Relaxed structures: HfPtS2Se2

Sheets with different numbers of (100) layers were taken from layered HfPtS2Se2, stacked as in the bulk. Indices refer to the conventional cell of the ordered crystal (Pm). Each sheet stands free in vacuum, and its atoms and in-plane lattice relaxed.

A sheet of HfPtS2Se2 (Pm), 1 layer, relaxed in PBE+D3(BJ) (VASP):
6
Lattice="3.6376 0 0 0 5.9649 0 0 0 16.2727" pbc="T T F"
S 0 1.978 6.494
S 1.819 5.138 6.924
Hf 1.819 2.771 7.985
Pt 0 0.119 8.196
Se 0 3.997 9.605
Se 1.819 0.91 9.792

A sheet of HfPtS2Se2 (Pm), 2 layers, relaxed in PBE+D3(BJ) (VASP):
12
Lattice="3.6428 0 0 0 5.9591 0 0 0 22.0654" pbc="T T F"
S 0 1.954 6.482
S 1.821 5.097 6.886
Hf 1.821 2.751 7.967
Pt 0 0.088 8.161
Se 0 3.972 9.599
Se 1.821 0.863 9.741
S 0 1.948 12.313
S 1.821 5.072 12.747
Hf 1.821 2.712 13.815
Pt 0 0.065 14.008
Se 0 3.938 15.42
Se 1.821 0.852 15.612
